Trigonal LiAgBi2O6 from first principles

LiAgBi2O6 was modelled from AgTaO3 (R-3c) by replacing 50% of the Ag by Li in an ordered pattern, then replacing Ta by Bi.

How was it computed?
The geometry is from PBEsol (VASP, 520 eV cutoff) under symmetry constraints. Values from the machine-learned potential MACE-MPA-0 follow a separate relaxation.

Computing times, on virtual CPUs of a shared server
Method | k-points | One run
PBEsol (VASP) | 6×6×6 | 2.3 min on 1 CPU
r2SCAN (VASP) | 6×6×6 | 3.9 min on 1 CPU
MACE-MPA-0 | n/a | under 1 s on 1 CPU
One run is the wall time to compute the 10-atom cell from scratch, at fixed geometry with those k-points, plus any analysis of its bands, orbitals and charges, which differs between methods.

A machine-learned potential finds that this structure, once disturbed, distorts and gains at least 10 meV per atom.

What does the calculation predict?
Property | PBEsol | MACE-MPA-0
Formation energy (eV/atom) | −0.945 | −1.020
Volume per atom (Å³) | 12.97 | 13.60
Bulk modulus (GPa) | n/a | 93

It has no band gap in PBEsol.

What is known of its stability?
At 0 K, MACE-MPA-0 finds it unstable, with imaginary vibration at the zone centre (down to 103i cm⁻¹).

Where are the atoms?
The crystal is trigonal, R32 (No. 155, hexagonal axes), with a = 5.604 Å, c = 14.310 Å. Its sites are O 9d (0, 0.6193, 0), 9e (0, 0.3569, 1/2); Li 3b (0, 0, 1/2); Ag 3a (0, 0, 0); Bi 6c (0, 0, 0.2464). Li has 3 O at 2.00 Å; Ag has 3 O at 2.13 Å; Bi has 6 O at 2.14 to 2.15 Å.